Relaxed structures: Cs6OCl4

Biaxial strain was applied to Cs6OCl4 in the (0001) plane. Positive strain is tensile. The atoms and the rest of the lattice relaxed, so that the only stress is the imposed one.

Cs6OCl4 (R-3c), relaxed in PBE (Quantum ESPRESSO):
{"group": "R-3c", "cell": {"a": 13.556, "c": 16.918}, "sites": [["Cl", "6a", 0, 0, 0.25], ["Cl", "18e", 0, 0.385, 0.75], ["Cs", "36f", 0.034, 0.187, 0.9013], ["O", "6b", 0, 0, 0]]}

Cs6OCl4 (R-3c), -2% biaxial strain in the (0001) plane, relaxed in PBE (Quantum ESPRESSO):
{"group": "R-3c", "cell": {"a": 13.285, "c": 17.111}, "sites": [["Cl", "6a", 0, 0, 0.25], ["Cl", "18e", 0, 0.3837, 0.75], ["Cs", "36f", 0.034, 0.1888, 0.9015], ["O", "6b", 0, 0, 0]]}

Cs6OCl4 (R-3c), -1% biaxial strain in the (0001) plane, relaxed in PBE (Quantum ESPRESSO):
{"group": "R-3c", "cell": {"a": 13.42, "c": 17.014}, "sites": [["Cl", "6a", 0, 0, 0.25], ["Cl", "18e", 0, 0.3844, 0.75], ["Cs", "36f", 0.034, 0.1879, 0.9014], ["O", "6b", 0, 0, 0]]}

Cs6OCl4 (R-3c), +1% biaxial strain in the (0001) plane, relaxed in PBE (Quantum ESPRESSO):
{"group": "R-3c", "cell": {"a": 13.691, "c": 16.827}, "sites": [["Cl", "6a", 0, 0, 0.25], ["Cl", "18e", 0, 0.3856, 0.75], ["Cs", "36f", 0.034, 0.1861, 0.9012], ["O", "6b", 0, 0, 0]]}

Cs6OCl4 (R-3c), +2% biaxial strain in the (0001) plane, relaxed in PBE (Quantum ESPRESSO):
{"group": "R-3c", "cell": {"a": 13.827, "c": 16.742}, "sites": [["Cl", "6a", 0, 0, 0.25], ["Cl", "18e", 0, 0.3862, 0.25], ["Cs", "36f", 0.0339, 0.1851, 0.4011], ["O", "6b", 0, 0, 0]]}

Cs6OCl4 (R-3c), +2% biaxial strain in the (0001) plane, other dimensions held, relaxed in PBE (Quantum ESPRESSO):
{"group": "R-3c", "cell": {"a": 13.827, "c": 16.919}, "sites": [["Cl", "6a", 0, 0, 0.25], ["Cl", "18e", 0, 0.3871, 0.25], ["Cs", "36f", 0.034, 0.1849, 0.4015], ["O", "6b", 0, 0, 0]]}
